Relaxed structures: MgZn3Se3Te

In MgZn3Se3Te, every Zn atom was replaced by Cd or Hg. Each began in the structure of MgZn3Se3Te, and the atoms and the lattice relaxed within its symmetry.

MgZn3Se3Te (Amm2), relaxed in r2SCAN-L (VASP):
{"group": "Amm2", "cell": {"a": 4.134, "b": 8.285, "c": 11.702}, "sites": [["Mg", "2b", 0.5, 0, 0.9997], ["Se", "2a", 0, 0, 0.8707], ["Se", "4e", 0.5, 0.2452, 0.6275], ["Te", "2a", 0, 0, 0.3734], ["Zn", "2b", 0.5, 0, 0.5091], ["Zn", "4d", 0, 0.2387, 0.7461]]}

MgZn3Se3Te (Amm2), relaxed in HSE06 (VASP):
{"group": "Amm2", "cell": {"a": 4.149, "b": 8.308, "c": 11.768}, "sites": [["Mg", "2b", 0.5, 0, 0.9987], ["Se", "2a", 0, 0, 0.8696], ["Se", "4e", 0.5, 0.2459, 0.6278], ["Te", "2a", 0, 0, 0.3746], ["Zn", "2b", 0.5, 0, 0.5103], ["Zn", "4d", 0, 0.2398, 0.7456]]}

MgZn3Se3Te (Amm2), relaxed in BLYP (SIESTA):
{"group": "Amm2", "cell": {"a": 4.284, "b": 8.554, "c": 12.069}, "sites": [["Mg", "2b", 0.5, 0, 0.9985], ["Se", "2a", 0, 0, 0.8711], ["Se", "4e", 0.5, 0.2465, 0.6272], ["Te", "2a", 0, 0, 0.3746], ["Zn", "2b", 0.5, 0, 0.5102], ["Zn", "4d", 0, 0.2394, 0.7456]]}

MgCd3Se3Te (Amm2), relaxed in r2SCAN-L (VASP):
{"group": "Amm2", "cell": {"a": 4.393, "b": 8.788, "c": 12.393}, "sites": [["Cd", "2b", 0.5, 0, 0.511], ["Cd", "4d", 0, 0.2373, 0.7455], ["Mg", "2b", 0.5, 0, 0.9985], ["Se", "2a", 0, 0, 0.8824], ["Se", "4e", 0.5, 0.2413, 0.1219], ["Te", "2a", 0, 0, 0.3734]]}

MgCd3Se3Te (Amm2), relaxed in r2SCAN (VASP):
{"group": "Amm2", "cell": {"a": 4.387, "b": 8.771, "c": 12.37}, "sites": [["Cd", "2b", 0.5, 0, 0.5114], ["Cd", "4d", 0, 0.2385, 0.7455], ["Mg", "2b", 0.5, 0, 0.9978], ["Se", "2a", 0, 0, 0.8807], ["Se", "4e", 0.5, 0.2421, 0.1225], ["Te", "2a", 0, 0, 0.3742]]}

MgCd3Se3Te (Amm2), relaxed in HSE06 (VASP):
{"group": "Amm2", "cell": {"a": 4.388, "b": 8.773, "c": 12.405}, "sites": [["Cd", "2b", 0.5, 0, 0.511], ["Cd", "4d", 0, 0.239, 0.7456], ["Mg", "2b", 0.5, 0, 0.9979], ["Se", "2a", 0, 0, 0.8803], ["Se", "4e", 0.5, 0.2426, 0.1226], ["Te", "2a", 0, 0, 0.3743]]}

MgCd3Se3Te (Amm2), relaxed in BLYP (SIESTA):
{"group": "Amm2", "cell": {"a": 4.515, "b": 9.024, "c": 12.738}, "sites": [["Cd", "2b", 0.5, 0, 0.5106], ["Cd", "4d", 0, 0.2388, 0.7457], ["Mg", "2b", 0.5, 0, 0.9982], ["Se", "2a", 0, 0, 0.8813], ["Se", "4e", 0.5, 0.2425, 0.1222], ["Te", "2a", 0, 0, 0.3741]]}

MgHg3Se3Te (Amm2), relaxed in r2SCAN-L (VASP):
{"group": "Amm2", "cell": {"a": 4.433, "b": 8.858, "c": 12.522}, "sites": [["Hg", "2b", 0.5, 0, 0.5139], ["Hg", "4d", 0, 0.241, 0.7461], ["Mg", "2b", 0.5, 0, 0.9946], ["Se", "2a", 0, 0, 0.8821], ["Se", "4e", 0.5, 0.2374, 0.1205], ["Te", "2a", 0, 0, 0.3763]]}

MgHg3Se3Te (Amm2), relaxed in HSE06 (VASP):
{"group": "Amm2", "cell": {"a": 4.435, "b": 8.786, "c": 12.371}, "sites": [["Hg", "2b", 0.5, 0, 0.5098], ["Hg", "4d", 0, 0.2419, 0.7459], ["Mg", "2b", 0.5, 0, 0.9962], ["Se", "2a", 0, 0, 0.8803], ["Se", "4e", 0.5, 0.2417, 0.1227], ["Te", "2a", 0, 0, 0.3765]]}

MgHg3Se3Te (Amm2), relaxed in BLYP (SIESTA):
{"group": "Amm2", "cell": {"a": 4.568, "b": 9.097, "c": 12.819}, "sites": [["Hg", "2b", 0.5, 0, 0.5119], ["Hg", "4d", 0, 0.2424, 0.7459], ["Mg", "2b", 0.5, 0, 0.9958], ["Se", "2a", 0, 0, 0.881], ["Se", "4e", 0.5, 0.2404, 0.1215], ["Te", "2a", 0, 0, 0.3764]]}

MgCd3Se3Te (Amm2), held on the lattice of MgZn3Se3Te, relaxed in PBEsol (VASP):
{"group": "Amm2", "cell": {"a": 4.116, "b": 8.244, "c": 11.656}, "sites": [["Cd", "2b", 0.5, 0, 0.5551], ["Cd", "4d", 0, 0.2252, 0.2452], ["Mg", "2b", 0.5, 0, 0.9638], ["Se", "2a", 0, 0, 0.8469], ["Se", "4e", 0.5, 0.2085, 0.1183], ["Te", "2a", 0, 0, 0.407]]}

MgCd3Se3Te (Amm2), held on the lattice of MgZn3Se3Te, relaxed in r2SCAN-L (VASP):
{"group": "Amm2", "cell": {"a": 4.134, "b": 8.285, "c": 11.701}, "sites": [["Cd", "2b", 0.5, 0, 0.5565], ["Cd", "4d", 0, 0.2256, 0.2449], ["Mg", "2b", 0.5, 0, 0.964], ["Se", "2a", 0, 0, 0.8494], ["Se", "4e", 0.5, 0.2072, 0.1167], ["Te", "2a", 0, 0, 0.4068]]}

MgCd3Se3Te (Amm2), held on the lattice of MgZn3Se3Te, relaxed in r2SCAN (VASP):
{"group": "Amm2", "cell": {"a": 4.134, "b": 8.279, "c": 11.703}, "sites": [["Cd", "2b", 0.5, 0, 0.548], ["Cd", "4d", 0, 0.2326, 0.2447], ["Mg", "2b", 0.5, 0, 0.9696], ["Se", "2a", 0, 0, 0.8549], ["Se", "4e", 0.5, 0.2125, 0.1185], ["Te", "2a", 0, 0, 0.4011]]}

MgCd3Se3Te (Amm2), held on the lattice of MgZn3Se3Te, relaxed in HSE06 (VASP):
{"group": "Amm2", "cell": {"a": 4.146, "b": 8.301, "c": 11.758}, "sites": [["Cd", "2b", 0.5, 0, 0.5327], ["Cd", "4d", 0, 0.246, 0.2446], ["Mg", "2b", 0.5, 0, 0.9806], ["Se", "2a", 0, 0, 0.867], ["Se", "4e", 0.5, 0.2225, 0.1204], ["Te", "2a", 0, 0, 0.3897]]}

MgCd3Se3Te (Amm2), held on the lattice of MgZn3Se3Te, relaxed in BLYP (SIESTA):
{"group": "Amm2", "cell": {"a": 4.283, "b": 8.554, "c": 12.069}, "sites": [["Cd", "2b", 0.5, 0, 0.5169], ["Cd", "4d", 0, 0.2402, 0.745], ["Mg", "2b", 0.5, 0, 0.9928], ["Se", "2a", 0, 0, 0.8802], ["Se", "4e", 0.5, 0.2345, 0.1214], ["Te", "2a", 0, 0, 0.3773]]}
